Monoclinic Sn6CSe2 from first principles

This crystal was built from Ti6CSe2 (C2/m) by replacing Ti by Sn.

How was it computed?
VASP relaxed the cell in PBEsol, with PBE PAW potentials (C, Se, Sn_d), a 520 eV cutoff, Gaussian smearing of 0.1 eV. A copy was also relaxed with the machine-learned potential PET-OMat-S and r2SCAN (VASP).

Computing times, on virtual CPUs of a shared Intel Xeon server
Method | k-points | One run
PBEsol (VASP) | 10×10×4 | 2.4 min on 16 CPUs
r2SCAN (VASP) | 10×10×4 | 6.2 min on 16 CPUs
TM (VASP) | 10×10×4 | 35 min on 16 CPUs
HSE06 (VASP) | 5×5×2 | 47 min on 16 CPUs
PET-OMat-S | n/a | under 1 s on 1 CPU
One run is the wall time to compute the 9-atom cell from scratch, at fixed geometry with those k-points, plus any analysis of its bands, orbitals and charges, which differs between methods.

An atom moved by 0.9 Å as the cell relaxed, so its bonds may not be those that it was built with. The cell's proportions changed by 24% as it relaxed. The formation energy's elemental references include diamond-cubic C. The density of states is a broadened average over interpolated bands, and can be 20% or more from the value at the Fermi level itself.

Where are the atoms?
The crystal is monoclinic (C2/m). Its primitive cell in fractional coordinates:
a, b, c = 5.965, 5.965, 10.524 Å; α, β, γ = 96.45°, 96.45°, 34.92°
C 0 0 0
Sn 0.9873 0.9873 0.7612
Sn 0.0127 0.0127 0.2388
Sn 0.362 0.362 0.512
Sn 0.638 0.638 0.488
Sn 0.358 0.358 0.959
Sn 0.642 0.642 0.041
Se 0.3247 0.3247 0.2466
Se 0.6753 0.6753 0.7534

What is known of its stability?
At 0 K, PET-OMat-S finds a vibration that is very soft or unstable. In PBEsol it is unstable against its elements.

What does the calculation predict?
Formation energy (eV/atom): PBEsol gives 0.166, PET-OMat-S gives 0.200, r2SCAN gives 0.263
Volume per atom (Å³): PBEsol gives 23.65, PET-OMat-S gives 25.56, r2SCAN gives 25.08
Bulk modulus (GPa): PET-OMat-S gives 32
Density of states at E_F (states/eV per atom): PBEsol gives 0.37, r2SCAN gives 0.33

It has no band gap in PBEsol.